Computed properties of In3Ga3AsN5 (Pm)

This crystal was derived from InP (P42/mnm) by making a 3 + 3 superlattice of In and Ga (001) planes, then replacing 16.7% of the P by As in an ordered pattern, then replacing P by N.

How was it computed?
HSE06: hybrid DFT (our DFT code), gave the structure
r2SCAN: meta-GGA DFT (our DFT code), relaxed for itself
PET-MAD-S 1.6: machine-learned potential, relaxed for itself

Computing times, on virtual CPUs of a shared AMD EPYC server
Method | k-points | One run
HSE06 (our DFT code) | 3×3×2 | 2.2 min on 2 CPUs
r2SCAN (our DFT code) | 3×3×2 | 89 s on 1 CPU
r2SCAN+D3(BJ) (our DFT code) | 3×3×2 | 42 s on 1 CPU
HSEsol (VASP) | 2×2×1 | not given
PET-MAD-S 1.6 | n/a | under 1 s on 1 CPU
One run is the wall time to compute the 24-atom cell from scratch, at fixed geometry with those k-points, plus any analysis of its bands, orbitals and charges, which differs between methods.

Where are the atoms?
The crystal is monoclinic, Pm (No. 6), with a = 5.920 Å, b = 10.565 Å, c = 5.959 Å, β = 91.3°. Its sites are N 2c (0.832, 0.3531, 0.166), 2c (0.167, 0.3437, 0.831), 1a (0.203, 0, 0.807), 1b (0.310, 1/2, 0.304), 2c (0.306, 0.1941, 0.313), 2c (0.690, 0.1813, 0.700); As 1a (0.805, 0, 0.206), 1b (0.672, 1/2, 0.671); Ga 2c (0.837, 0.3215, 0.844), 2c (0.174, 0.3476, 0.176), 1b (0.668, 1/2, 0.269), 1b (0.270, 1/2, 0.680); In 1a (0.832, 0, 0.772), 1a (0.245, 0, 0.178), 2c (0.673, 0.2098, 0.341), 2c (0.318, 0.1795, 0.687).

What is known of its stability?
At 0 K, PET-MAD-S 1.6 finds no imaginary vibration at the zone centre.

What does the calculation predict?
Property | HSE06 | r2SCAN | PET-MAD-S 1.6
Band gap (eV) | 1.15 | 0.55 | n/a
Formation energy (eV/atom) | −0.070 | −0.184 | −0.201
Volume per atom (Å³) | 15.53 | 15.57 | 15.56
Bulk modulus (GPa) | n/a | n/a | 120

In HSE06 the gap is direct. The tight-binding model GFN1-xTB disagrees on the bulk modulus, giving 70 GPa. PBEsol in our DFT code disagrees on the band gap, giving 0.20 eV.